Relaxed structures: ZrSnSSe3

Biaxial strain was applied to ZrSnSSe3 in the (0001) plane. Positive strain is tensile. The atoms and the rest of the lattice relaxed, so that the only stress is the imposed one.

ZrSnSSe3 (P3m1), relaxed in LDA (GPAW):
{"group": "P3m1", "cell": {"a": 3.713, "c": 11.78}, "sites": [["S", "1a", 0, 0, 0.6229], ["Se", "1a", 0, 0, 0.135], ["Se", "1c", "2/3", "1/3", 0.3718], ["Se", "1c", "2/3", "1/3", 0.8636], ["Sn", "1b", "1/3", "2/3", 0.9992], ["Zr", "1b", "1/3", "2/3", 0.5077]]}

ZrSnSSe3 (P3m1), relaxed in r2SCAN+rVV10 (VASP):
{"group": "P3m1", "cell": {"a": 3.777, "c": 12.298}, "sites": [["S", "1a", 0, 0, 0.6194], ["Se", "1a", 0, 0, 0.1275], ["Se", "1c", "2/3", "1/3", 0.378], ["Se", "1c", "2/3", "1/3", 0.8688], ["Sn", "1b", "1/3", "2/3", 0.9981], ["Zr", "1b", "1/3", "2/3", 0.5082]]}

ZrSnSSe3 (P3m1), -2.4% biaxial strain in the (0001) plane, relaxed in r2SCAN+D3(BJ) (VASP):
{"group": "P3m1", "cell": {"a": 3.685, "c": 12.42}, "sites": [["S", "1a", 0, 0, 0.6217], ["Se", "1a", 0, 0, 0.1282], ["Se", "1c", "2/3", "1/3", 0.3765], ["Se", "1c", "2/3", "1/3", 0.8676], ["Sn", "1b", "1/3", "2/3", 0.9979], ["Zr", "1b", "1/3", "2/3", 0.5082]]}

ZrSnSSe3 (P3m1), -2.4% biaxial strain in the (0001) plane, relaxed in rev-vdW-DF2 (VASP):
{"group": "P3m1", "cell": {"a": 3.692, "c": 12.349}, "sites": [["S", "1a", 0, 0, 0.6227], ["Se", "1a", 0, 0, 0.1323], ["Se", "1c", "2/3", "1/3", 0.374], ["Se", "1c", "2/3", "1/3", 0.8646], ["Sn", "1b", "1/3", "2/3", 0.9984], ["Zr", "1b", "1/3", "2/3", 0.508]]}

ZrSnSSe3 (P3m1), -2.4% biaxial strain in the (0001) plane, relaxed in r2SCAN+rVV10 (VASP):
{"group": "P3m1", "cell": {"a": 3.688, "c": 12.469}, "sites": [["S", "1a", 0, 0, 0.6214], ["Se", "1a", 0, 0, 0.1278], ["Se", "1c", "2/3", "1/3", 0.3767], ["Se", "1c", "2/3", "1/3", 0.868], ["Sn", "1b", "1/3", "2/3", 0.9979], ["Zr", "1b", "1/3", "2/3", 0.5082]]}

ZrSnSSe3 (P3m1), -1.2% biaxial strain in the (0001) plane, relaxed in r2SCAN+D3(BJ) (VASP):
{"group": "P3m1", "cell": {"a": 3.73, "c": 12.34}, "sites": [["S", "1a", 0, 0, 0.6206], ["Se", "1a", 0, 0, 0.128], ["Se", "1c", "2/3", "1/3", 0.3771], ["Se", "1c", "2/3", "1/3", 0.868], ["Sn", "1b", "1/3", "2/3", 0.998], ["Zr", "1b", "1/3", "2/3", 0.5082]]}

ZrSnSSe3 (P3m1), -1.2% biaxial strain in the (0001) plane, relaxed in rev-vdW-DF2 (VASP):
{"group": "P3m1", "cell": {"a": 3.737, "c": 12.265}, "sites": [["S", "1a", 0, 0, 0.6215], ["Se", "1a", 0, 0, 0.1322], ["Se", "1c", "2/3", "1/3", 0.3746], ["Se", "1c", "2/3", "1/3", 0.865], ["Sn", "1b", "1/3", "2/3", 0.9986], ["Zr", "1b", "1/3", "2/3", 0.5081]]}

ZrSnSSe3 (P3m1), -1.2% biaxial strain in the (0001) plane, relaxed in r2SCAN+rVV10 (VASP):
{"group": "P3m1", "cell": {"a": 3.733, "c": 12.385}, "sites": [["S", "1a", 0, 0, 0.6204], ["Se", "1a", 0, 0, 0.1276], ["Se", "1c", "2/3", "1/3", 0.3773], ["Se", "1c", "2/3", "1/3", 0.8684], ["Sn", "1b", "1/3", "2/3", 0.998], ["Zr", "1b", "1/3", "2/3", 0.5082]]}

ZrSnSSe3 (P3m1), +1.2% biaxial strain in the (0001) plane, relaxed in r2SCAN+D3(BJ) (VASP):
{"group": "P3m1", "cell": {"a": 3.821, "c": 12.169}, "sites": [["S", "1a", 0, 0, 0.6183], ["Se", "1a", 0, 0, 0.1278], ["Se", "1c", "2/3", "1/3", 0.3784], ["Se", "1c", "2/3", "1/3", 0.8689], ["Sn", "1b", "1/3", "2/3", 0.9984], ["Zr", "1b", "1/3", "2/3", 0.5082]]}

ZrSnSSe3 (P3m1), +1.2% biaxial strain in the (0001) plane, relaxed in rev-vdW-DF2 (VASP):
{"group": "P3m1", "cell": {"a": 3.828, "c": 12.084}, "sites": [["S", "1a", 0, 0, 0.6192], ["Se", "1a", 0, 0, 0.1322], ["Se", "1c", "2/3", "1/3", 0.3757], ["Se", "1c", "2/3", "1/3", 0.8658], ["Sn", "1b", "1/3", "2/3", 0.999], ["Zr", "1b", "1/3", "2/3", 0.5081]]}

ZrSnSSe3 (P3m1), +1.2% biaxial strain in the (0001) plane, relaxed in r2SCAN+rVV10 (VASP):
{"group": "P3m1", "cell": {"a": 3.824, "c": 12.203}, "sites": [["S", "1a", 0, 0, 0.6183], ["Se", "1a", 0, 0, 0.1274], ["Se", "1c", "2/3", "1/3", 0.3786], ["Se", "1c", "2/3", "1/3", 0.8691], ["Sn", "1b", "1/3", "2/3", 0.9983], ["Zr", "1b", "1/3", "2/3", 0.5083]]}

ZrSnSSe3 (P3m1), +2.4% biaxial strain in the (0001) plane, relaxed in r2SCAN+D3(BJ) (VASP):
{"group": "P3m1", "cell": {"a": 3.866, "c": 12.076}, "sites": [["S", "1a", 0, 0, 0.6173], ["Se", "1a", 0, 0, 0.1276], ["Se", "1c", "2/3", "1/3", 0.3791], ["Se", "1c", "2/3", "1/3", 0.8693], ["Sn", "1b", "1/3", "2/3", 0.9985], ["Zr", "1b", "1/3", "2/3", 0.5083]]}

ZrSnSSe3 (P3m1), +2.4% biaxial strain in the (0001) plane, relaxed in rev-vdW-DF2 (VASP):
{"group": "P3m1", "cell": {"a": 3.873, "c": 11.982}, "sites": [["S", "1a", 0, 0, 0.6181], ["Se", "1a", 0, 0, 0.1322], ["Se", "1c", "2/3", "1/3", 0.3763], ["Se", "1c", "2/3", "1/3", 0.866], ["Sn", "1b", "1/3", "2/3", 0.9991], ["Zr", "1b", "1/3", "2/3", 0.5082]]}

ZrSnSSe3 (P3m1), +2.4% biaxial strain in the (0001) plane, relaxed in LDA (GPAW):
{"group": "P3m1", "cell": {"a": 3.802, "c": 11.589}, "sites": [["S", "1a", 0, 0, 0.6203], ["Se", "1a", 0, 0, 0.1351], ["Se", "1c", "2/3", "1/3", 0.3727], ["Se", "1c", "2/3", "1/3", 0.8644], ["Sn", "1b", "1/3", "2/3", 0.9998], ["Zr", "1b", "1/3", "2/3", 0.5077]]}

ZrSnSSe3 (P3m1), +2.4% biaxial strain in the (0001) plane, relaxed in r2SCAN+rVV10 (VASP):
{"group": "P3m1", "cell": {"a": 3.869, "c": 12.104}, "sites": [["S", "1a", 0, 0, 0.6173], ["Se", "1a", 0, 0, 0.1273], ["Se", "1c", "2/3", "1/3", 0.3791], ["Se", "1c", "2/3", "1/3", 0.8695], ["Sn", "1b", "1/3", "2/3", 0.9985], ["Zr", "1b", "1/3", "2/3", 0.5083]]}

ZrSnSSe3 (P3m1), +2.4% biaxial strain in the (0001) plane, other dimensions held, relaxed in r2SCAN+D3(BJ) (VASP):
{"group": "P3m1", "cell": {"a": 3.866, "c": 12.258}, "sites": [["S", "1a", 0, 0, 0.6157], ["Se", "1a", 0, 0, 0.126], ["Se", "1c", "2/3", "1/3", 0.3806], ["Se", "1c", "2/3", "1/3", 0.871], ["Sn", "1b", "1/3", "2/3", 0.9985], ["Zr", "1b", "1/3", "2/3", 0.5081]]}

ZrSnSSe3 (P3m1), +2.4% biaxial strain in the (0001) plane, other dimensions held, relaxed in rev-vdW-DF2 (VASP):
{"group": "P3m1", "cell": {"a": 3.873, "c": 12.183}, "sites": [["S", "1a", 0, 0, 0.6161], ["Se", "1a", 0, 0, 0.1306], ["Se", "1c", "2/3", "1/3", 0.3778], ["Se", "1c", "2/3", "1/3", 0.8682], ["Sn", "1b", "1/3", "2/3", 0.9994], ["Zr", "1b", "1/3", "2/3", 0.5078]]}

ZrSnSSe3 (P3m1), +2.4% biaxial strain in the (0001) plane, other dimensions held, relaxed in r2SCAN+rVV10 (VASP):
{"group": "P3m1", "cell": {"a": 3.869, "c": 12.297}, "sites": [["S", "1a", 0, 0, 0.6156], ["Se", "1a", 0, 0, 0.1256], ["Se", "1c", "2/3", "1/3", 0.3808], ["Se", "1c", "2/3", "1/3", 0.8713], ["Sn", "1b", "1/3", "2/3", 0.9985], ["Zr", "1b", "1/3", "2/3", 0.5082]]}
